Relaxed structures: CaMg3O8

In CaMg3O8, one Mg atom in 12 was replaced by Na or Sr. All runs used one cell of 48 atoms, in which the atoms and the lattice relaxed.

Na substituting for Mg in CaMg3O8 (R-3), 1 in 12, relaxed in LDA (VASP):
{"group": "P-1", "cell": {"a": 8.45, "b": 8.484, "c": 8.519, "alpha": 109.45, "beta": 109.37, "gamma": 108.87}, "sites": [["Ca", "2i", 0.2469, 0.7709, 0.9939], ["Ca", "2i", 0.2479, 0.2577, 0.4794], ["Mg", "1e", 0.5, 0.5, 0], ["Mg", "1f", 0.5, 0, 0.5], ["Mg", "1g", 0, 0.5, 0.5], ["Mg", "2i", 0.004, 0.2524, 0.748], ["Mg", "2i", 0.2502, 0.5078, 0.2432], ["Mg", "2i", 0.2527, 0.0093, 0.7438], ["Mg", "2i", 0.4968, 0.7469, 0.748], ["Na", "1a", 0, 0, 0], ["O", "2i", 0.0132, 0.92, 0.5027], ["O", "2i", 0.0163, 0.4208, 0.9976], ["O", "2i", 0.057, 0.2649, 0.2148], ["O", "2i", 0.0678, 0.7489, 0.7039], ["O", "2i", 0.1613, 0.6617, 0.4128], ["O", "2i", 0.175, 0.1755, 0.9049], ["O", "2i", 0.2481, 0.4899, 0.8364], ["O", "2i", 0.249, 0.9769, 0.3417], ["O", "2i", 0.2526, 0.5274, 0.6823], ["O", "2i", 0.2684, 0.0397, 0.2065], ["O", "2i", 0.3353, 0.8349, 0.5863], ["O", "2i", 0.3412, 0.3413, 0.0892], ["O", "2i", 0.4181, 0.7557, 0.2632], ["O", "2i", 0.4197, 0.256, 0.7602], ["O", "2i", 0.459, 0.5633, 0.4941], ["O", "2i", 0.4621, 0.0664, 0.997]]}

Sr substituting for Mg in CaMg3O8 (R-3), 1 in 12, relaxed in LDA (VASP):
{"group": "P-1", "cell": {"a": 8.519, "b": 8.545, "c": 8.596, "alpha": 109.6, "beta": 109.22, "gamma": 109.24}, "sites": [["Ca", "2i", 0.2409, 0.011, 0.7735], ["Ca", "2i", 0.2477, 0.4678, 0.2503], ["Mg", "1a", 0, 0, 0], ["Mg", "1e", 0.5, 0.5, 0], ["Mg", "1g", 0, 0.5, 0.5], ["Mg", "2i", 0.0012, 0.2578, 0.7498], ["Mg", "2i", 0.243, 0.2473, 0.5034], ["Mg", "2i", 0.2463, 0.7396, 0.995], ["Mg", "2i", 0.4921, 0.7465, 0.7476], ["O", "2i", 0.0055, 0.5021, 0.9167], ["O", "2i", 0.0258, 0.9985, 0.4263], ["O", "2i", 0.0488, 0.2042, 0.2481], ["O", "2i", 0.0827, 0.7199, 0.75], ["O", "2i", 0.1566, 0.9066, 0.1578], ["O", "2i", 0.1671, "5/12", 0.6673], ["O", "2i", 0.2108, 0.8175, 0.4976], ["O", "2i", 0.2464, 0.3207, 0.9657], ["O", "2i", 0.2539, 0.1979, 0.05], ["O", "2i", 0.2543, 0.6691, 0.5145], ["O", "2i", 0.3143, 0.1014, 0.3145], ["O", "2i", 0.3432, 0.5894, 0.8383], ["O", "2i", 0.394, 0.7219, 0.218], ["O", "2i", 0.4234, 0.2707, 0.7543], ["O", "2i", 0.4564, 0.493, 0.56], ["O", "2i", 0.474, 0.9974, 0.0738], ["Sr", "1f", 0.5, 0, 0.5]]}
